Relaxed structures: C4H12I4N2

Hydrostatic pressure was applied to C4H12I4N2. The atoms and the lattice relaxed at each pressure.

C4H12I4N2 (P-1), relaxed in r2SCAN+rVV10 (VASP):
{"group": "P-1", "cell": {"a": 6.51, "b": 7.382, "c": 8.068, "alpha": 63.5, "beta": 66.49, "gamma": 69.39}, "sites": [["C", "2i", 0.3861, 0.4644, 0.2042], ["C", "2i", 0.3919, 0.6752, 0.864], ["H", "2i", 0.214, 0.7696, 0.0988], ["H", "2i", 0.236, 0.4108, 0.2292], ["H", "2i", 0.2429, 0.6228, 0.8845], ["H", "2i", 0.3781, 0.4738, 0.3381], ["H", "2i", 0.3845, 0.8335, 0.7604], ["H", "2i", 0.4962, 0.7426, 0.0431], ["I", "2i", 0.2271, 0.2462, 0.8036], ["I", "2i", 0.23, 0.9231, 0.4103], ["N", "2i", 0.3709, 0.6777, 0.0543]]}

C4H12I4N2 (P-1), relaxed in PBEsol+D3(BJ) (SIESTA):
{"group": "P-1", "cell": {"a": 6.324, "b": 7.309, "c": 7.918, "alpha": 62.76, "beta": 67.16, "gamma": 70.8}, "sites": [["C", "2i", 0.3826, 0.4546, 0.2095], ["C", "2i", 0.389, 0.6793, 0.8629], ["H", "2i", 0.2009, 0.7628, 0.1071], ["H", "2i", 0.2259, 0.3942, 0.2339], ["H", "2i", 0.2338, 0.6216, 0.8801], ["H", "2i", 0.3738, 0.4566, 0.3538], ["H", "2i", 0.38, 0.8471, 0.7556], ["H", "2i", 0.498, 0.7415, 0.0529], ["I", "2i", 0.2283, 0.2444, 0.8046], ["I", "2i", 0.2325, 0.9184, 0.4088], ["N", "2i", 0.3666, 0.6732, 0.0596]]}

C4H12I4N2 (P-1), at 3 GPa, relaxed in r2SCAN+rVV10 (VASP):
{"group": "P-1", "cell": {"a": 6.275, "b": 7.03, "c": 7.625, "alpha": 116.47, "beta": 96.27, "gamma": 109.23}, "sites": [["C", "2i", 0.3877, 0.3207, 0.7853], ["C", "2i", 0.3889, 0.4642, 0.1441], ["H", "2i", 0.2207, 0.1201, 0.9056], ["H", "2i", 0.2286, 0.3454, 0.7504], ["H", "2i", 0.2309, 0.4914, 0.1116], ["H", "2i", 0.3825, 0.4131, 0.2592], ["H", "2i", 0.3834, 0.1714, 0.6487], ["H", "2i", 0.4858, 0.7826, 0.0257], ["I", "2i", 0.2153, 0.9514, 0.2057], ["I", "2i", 0.232, 0.6751, 0.5927], ["N", "2i", 0.3776, 0.2643, 0.9515]]}

C4H12I4N2 (P-1), at 3 GPa, relaxed in PBEsol+D3(BJ) (SIESTA):
{"group": "P-1", "cell": {"a": 6.133, "b": 6.953, "c": 7.423, "alpha": 115.82, "beta": 97.35, "gamma": 108.13}, "sites": [["C", "2i", 0.3853, 0.3203, 0.7808], ["C", "2i", 0.3877, 0.463, 0.1464], ["H", "2i", 0.2164, 0.3461, 0.7414], ["H", "2i", 0.2177, 0.1152, 0.905], ["H", "2i", 0.2206, 0.4925, 0.1099], ["H", "2i", 0.381, 0.4105, 0.2694], ["H", "2i", 0.3821, 0.1669, 0.6367], ["H", "2i", 0.4735, 0.7825, 0.0229], ["I", "2i", 0.2135, 0.9498, 0.2022], ["I", "2i", 0.2334, 0.6832, 0.5941], ["N", "2i", 0.3792, 0.2644, 0.9519]]}
